Monoclinic MnCrAl2B2 from first principles

This crystal was built from MnGaB (Cmmm) by replacing Ga by Al, then replacing 50% of the Mn by Cr in an ordered pattern.

How was it computed?
We optimised the atoms and lattice with plane-wave PBEsol in our DFT code, keeping the symmetry. We then ran r2SCAN (VASP) on the result. For comparison we relaxed it with the hybrid HSE06 (our DFT code) and the machine-learned potential PET-OMat-S.

Computing times, on virtual CPUs of a shared AMD EPYC server
Method | k-points | One run
PBEsol (our DFT code) | 9×9×4 | 51 s on 1 CPU
r2SCAN (VASP) | 9×9×4 | not given
TM (VASP) | 9×9×4 | not given
HSE06 (our DFT code) | 9×9×4 | 65 s on 6 CPUs
PET-OMat-S | n/a | under 1 s on 1 CPU
One run is the wall time to compute the 12-atom cell from scratch, at fixed geometry with those k-points, plus any analysis of its bands, orbitals and charges, which differs between methods.

The properties listed below are for a state with no moment on Cr or Mn. The formation energy's elemental references include antiferromagnetic fcc Mn. HSE06 tends to make a metal's bands too wide and its moments too large, so a GGA is often nearer to measurement. The density of states is a broadened average over interpolated bands, and can be 20% or more from the value at the Fermi level itself.

Where are the atoms?
The crystal is monoclinic (C2/m). Its primitive cell in extended XYZ format, in Å:
12
Lattice="-2.821 -0.0058 2.8276 2.821 0.0058 2.8276 1.4274 8.3447 0" pbc="T T T"
B 0.007 4.674 1.411
B 0.007 4.674 4.245
B 1.42 3.671 1.411
B 1.42 3.671 4.245
Cr 0.012 3.032 2.828
Cr 1.415 5.312 2.828
Mn 2.831 3.059 2.828
Mn -1.403 5.285 2.828
Al -0.002 7.022 1.417
Al -0.002 7.022 4.238
Al 1.429 1.323 1.417
Al 1.429 1.323 4.238

What is known of its stability?
At 0 K, PET-OMat-S finds it unstable against strain.

What does the calculation predict?
Method | Formation energy (eV/atom) | Volume per atom (Å³) | Density of states within 0.4 eV of E_F (states/eV per atom)
PBEsol | −0.398 | 11.09 | 0.55
HSE06 | 0.068 | 11.06 | 0.34
PET-OMat-S | −0.386 | 11.34 | n/a
r2SCAN | n/a | n/a | 0.50

It has no band gap in PBEsol, and the states at the Fermi level are mainly Mn d and Cr d. It has none in HSE06 either.